La2NiIn8 (P4/mmm)

The starting structure is that of Pr2PdIn8 (P4/mmm), with Pd replaced by Ni, and Pr replaced by La.

VASP relaxed the atoms and the lattice in PBE, with PBE PAW potentials (Ni_pv, In_d, La), a 520 eV cutoff, Gaussian smearing of 0.1 eV and 6×6×2 k-points along the computed cell's own vectors. The spins are collinear and spin–orbit coupling is left out, so no moment has an orbital part. An atom's moment is the part within a sphere round it, so the atoms' moments needn't add up to the cell's.

Computing times, on virtual CPUs of a shared Intel Xeon server
Method | k-points | Work | Runs | Total CPU time
PBE (VASP) | 6×6×2 | 1 cell of 11 atoms, relaxed | 6 | 16 h
A total includes any relaxation, mostly from another method's geometry, and further runs for band edges, spin states, other properties or references, whose cells and meshes can differ.

The PBE formation energy is against the pure elements, each relaxed by the same method, and has no fitted corrections. In a test on known compounds, such values lay typically 0.05 eV per atom from measured enthalpies, and over 0.18 in one case of ten. It doesn't show whether the crystal is stable against other compounds.

Property | Method and value
Net spin moment of the 11-atom cell | PBE gives 0.00 μB
Formation energy | PBE gives −0.397 eV/atom
Volume | PBE gives 25.37 Å³ per atom

In PBE the state given has no atom with a moment of 0.1 μB or more, and no gap or one of under 0.1 eV. Its spins started with sizes of 1.5 μB on Ni. The crystal was first relaxed from a start with parallel spins, and two other patterns of signs were then tried at that geometry. Both ended with much the same moments as the first. An order that wasn't tried may lie lower. The relaxation kept the symmetry of the atoms and their starting spins. Any distortions of under 0.02 Å were then averaged out.

The crystal is tetragonal (P4/mmm). Its 11-atom cell in POSCAR format:
La2NiIn8
1.0
4.725 0 0
0 4.725 0
0 0 12.5015
Ni In La
1 8 2
Direct
0.5 0.5 0
0 0.5 0.1169
0.5 0 0.1169
0 0 0.3087
0 0.5 0.5
0.5 0 0.5
0 0 0.6913
0 0.5 0.8831
0.5 0 0.8831
0.5 0.5 0.3043
0.5 0.5 0.6957

Spin moments in μB, in the same order of atoms:
PBE: 0.00 0.00 0.00 0.00 0.00 0.00 0.00 0.00 0.00 0.00 0.00